Computed properties of BNbS4 (I41/amd)

BNbS4 was modelled from BTaO4 (I41/amd) by replacing Ta by Nb, then replacing O by S.

Method
The geometry is from PBEsol (VASP, 520 eV cutoff) under symmetry constraints. Single-point runs followed with the hybrid PBE0@PBE (GPAW) and r2SCAN (VASP). Values from the machine-learned potential MACE-MPA-0 follow a separate relaxation.

Computing times, on virtual CPUs of a shared server
Method | k-points | One run
PBEsol (VASP) | 6×6×6 | not given
r2SCAN (VASP) | 6×6×6 | not given
PBE0@PBE (GPAW) | 4×4×4 | 6.4 min on 8 CPUs
MACE-MPA-0 | n/a | under 1 s on 1 CPU
One run is the wall time to compute the 12-atom cell from scratch, at fixed geometry with those k-points, plus any analysis of its bands, orbitals and charges, which differs between methods.

The PBE0@PBE k-mesh misses a band edge, which was reached by a step of 0.15 eV along the PBEsol bands. The formation energy's elemental references include the S8 molecule. In PBEsol, the valence edge lies off the points of symmetry and was only roughly located, which at times puts the hole mass 10% or more off.

Structure
{"space_group": "I41/amd (No. 141, origin choice 1)", "abc_angstrom": [7.705, 7.705, 6.885], "angles": [90, 90, 90], "sites": [["B", "4a", 0, 0, 0], ["S", "16h", 0.1765, 0, 0.195], ["Nb", "4b", 0, 0, 0.5]]}

Nb has 8 S at 2.50 to 2.52 Å; B has 4 S at 1.91 Å.

Properties
Property | Method and value
Band gap (eV) | PBEsol gives 0.49, PBE0@PBE gives 2.02, r2SCAN gives 0.70
Formation energy (eV/atom) | PBEsol gives −0.642, MACE-MPA-0 gives −0.557
Volume per atom (Å³) | PBEsol gives 17.03, MACE-MPA-0 gives 17.76
Bulk modulus (GPa) | MACE-MPA-0 gives 97
Harmonic-mean hole mass (m_e) | PBEsol gives 0.93

In PBEsol the gap is indirect; the valence edge is mainly S p; the conduction edge is mainly Nb d and S p.

Stability
At 0 K, MACE-MPA-0 finds no imaginary vibration at the zone centre.